Relaxed structures: SrCd2S3

In SrCd2S3, every Sr atom was replaced by Ca or Ba. Each began in the structure of SrCd2S3, and the atoms and the lattice relaxed within its symmetry.

BaCd2S3 (Cmmm), held on the lattice of SrCd2S3, relaxed in PBEsol (GPAW):
{"group": "Cmmm", "cell": {"a": 5.159, "b": 14.849, "c": 3.934}, "sites": [["Ba", "2d", 0, 0, 0.5], ["Cd", "4i", 0, 0.332, 0], ["S", "2b", 0, 0.5, 0], ["S", "4i", 0, 0.1664, 0]]}
